Relaxed structures: Sr2CoO2Cl2

In Sr2CoO2Cl2, every Sr atom was replaced by Ca, Ba or Pb. Each began in the structure of Sr2CoO2Cl2, and the atoms and the lattice relaxed within its symmetry.

Sr2CoO2Cl2 (I4/mmm), spin-polarized, relaxed in r2SCAN+rVV10 (VASP):
{"group": "I4/mmm", "cell": {"a": 4.029, "c": 15.086}, "sites": [["Cl", "4e", 0, 0, 0.1807], ["Co", "2a", 0, 0, 0], ["O", "4c", 0, 0.5, 0], ["Sr", "4e", 0, 0, 0.3917]]}

Sr2CoO2Cl2 (I4/mmm), spin-polarized, relaxed in rev-vdW-DF2 (VASP):
{"group": "I4/mmm", "cell": {"a": 3.999, "c": 15.206}, "sites": [["Cl", "4e", 0, 0, 0.1807], ["Co", "2a", 0, 0, 0], ["O", "4c", 0, 0.5, 0], ["Sr", "4e", 0, 0, 0.3921]]}

Ca2CoO2Cl2 (I4/mmm), spin-polarized, unstable to distortion according to a learned potential, relaxed in r2SCAN+rVV10 (VASP):
{"group": "I4/mmm", "cell": {"a": 3.905, "c": 14.477}, "sites": [["Ca", "4e", 0, 0, 0.3949], ["Cl", "4e", 0, 0, 0.1814], ["Co", "2a", 0, 0, 0], ["O", "4c", 0, 0.5, 0]]}

Ca2CoO2Cl2 (I4/mmm), spin-polarized, unstable to distortion according to a learned potential, relaxed in rev-vdW-DF2 (VASP):
{"group": "I4/mmm", "cell": {"a": 3.88, "c": 14.59}, "sites": [["Ca", "4e", 0, 0, 0.3959], ["Cl", "4e", 0, 0, 0.1805], ["Co", "2a", 0, 0, 0], ["O", "4c", 0, 0.5, 0]]}

Ba2CoO2Cl2 (I4/mmm), spin-polarized, relaxed in r2SCAN+rVV10 (VASP):
{"group": "I4/mmm", "cell": {"a": 4.167, "c": 15.859}, "sites": [["Ba", "4e", 0, 0, 0.3893], ["Cl", "4e", 0, 0, 0.1796], ["Co", "2a", 0, 0, 0], ["O", "4c", 0, 0.5, 0]]}

Ba2CoO2Cl2 (I4/mmm), spin-polarized, relaxed in rev-vdW-DF2 (VASP):
{"group": "I4/mmm", "cell": {"a": 4.145, "c": 15.944}, "sites": [["Ba", "4e", 0, 0, 0.3896], ["Cl", "4e", 0, 0, 0.18], ["Co", "2a", 0, 0, 0], ["O", "4c", 0, 0.5, 0]]}

Pb2CoO2Cl2 (I4/mmm), spin-polarized, unstable to distortion according to a learned potential, relaxed in rev-vdW-DF2 (VASP):
{"group": "I4/mmm", "cell": {"a": 4.037, "c": 15.513}, "sites": [["Cl", "4e", 0, 0, 0.1754], ["Co", "2a", 0, 0, 0], ["O", "4c", 0, 0.5, 0], ["Pb", "4e", 0, 0, 0.3929]]}

Ba2CoO2Cl2 (I4/mmm), held on the lattice of Sr2CoO2Cl2, spin-polarized, relaxed in r2SCAN+rVV10 (VASP):
{"group": "I4/mmm", "cell": {"a": 4.029, "c": 15.089}, "sites": [["Ba", "4e", 0, 0, 0.3862], ["Cl", "4e", 0, 0, 0.1826], ["Co", "2a", 0, 0, 0], ["O", "4c", 0, 0.5, 0]]}

Ba2CoO2Cl2 (I4/mmm), held on the lattice of Sr2CoO2Cl2, spin-polarized, relaxed in rev-vdW-DF2 (VASP):
{"group": "I4/mmm", "cell": {"a": 3.999, "c": 15.205}, "sites": [["Ba", "4e", 0, 0, 0.3865], ["Cl", "4e", 0, 0, 0.1835], ["Co", "2a", 0, 0, 0], ["O", "4c", 0, 0.5, 0]]}
